Crystal record: Zr3V2Se10 (C2/m)

Zr3V2Se10 was built from Hf3Pt2Se10 (C2/m; itself made from HfSe2 by substitution) by replacing Hf by Zr, then replacing Pt by V.

How was it computed?
Structure relaxed by r2SCAN+D3(BJ) in the program VASP. Relaxed separately: rev-vdW-DF2 (VASP).

Computing times, on virtual CPUs of a shared AMD EPYC server
Method | k-points | One run
r2SCAN+D3(BJ) (VASP) | 8×8×2 | not given
rev-vdW-DF2 (VASP) | 8×8×2 | not given
HSE06+D3(BJ) (VASP) | 5×5×1 | not given
PBEsol+DMFT (w2dynamics) | 10×10×2 | 20 min on 16 CPUs
One run is the wall time to compute the 15-atom cell from scratch, at fixed geometry with those k-points, plus any analysis of its bands, orbitals and charges, which differs between methods. DMFT's k-points and times are for primitive cells, which can have fewer atoms, and one run covers its bands and all the iterations of its loop.

r2SCAN+D3(BJ) tends to overstate a metal's moments. The density of states is a broadened average over interpolated bands, and can be 20% or more from the value at the Fermi level itself. The spins were started parallel, and another order may lie lower.

Where are the atoms?
data_Zr3V2Se10
_symmetry_space_group_name_H-M 'C2/m'
_symmetry_Int_Tables_number 12
_cell_length_a 13.662
_cell_length_b 3.701
_cell_length_c 13.937
_cell_angle_alpha 90
_cell_angle_beta 91.22
_cell_angle_gamma 90
loop_
_atom_site_label
_atom_site_fract_x
_atom_site_fract_y
_atom_site_fract_z
Se1 0.3606 0 0.0187
Se2 0.7578 0 0.23
Se3 0.0356 0 0.1904
Se4 0.1694 0 0.4173
Se5 0.4266 0 0.3982
Zr1 0.3953 0 0.2114
Zr2 0 0 0
V1 0.2009 0 0.5875

What does the calculation predict?
Formation energy (eV/atom): r2SCAN+D3(BJ) gives −1.241, rev-vdW-DF2 gives −1.063
Spin moment per atom (μB): r2SCAN+D3(BJ) gives 0.15, rev-vdW-DF2 gives 0.15
Volume per atom (Å³): r2SCAN+D3(BJ) gives 23.48, rev-vdW-DF2 gives 23.10
Density of states within 0.4 eV of E_F (states/eV per atom): r2SCAN+D3(BJ) gives 0.38, rev-vdW-DF2 gives 0.45

It has no band gap in r2SCAN+D3(BJ), and the states at the Fermi level are mainly V d and Se p. Dynamical mean-field theory (PBEsol+DMFT in w2dynamics; U = 4.9 eV and J = 0.64 eV on V d; a static U of 3 eV on Se p) describes the paramagnet at 600 K. Such results depend on U and J, and some true Mott insulators stay metals. The paramagnet is a metal whose quasiparticles are damped, so its mass enhancement is rough. It has a mass enhancement of 2.1 and unscreened d moments of up to 1.2 μB.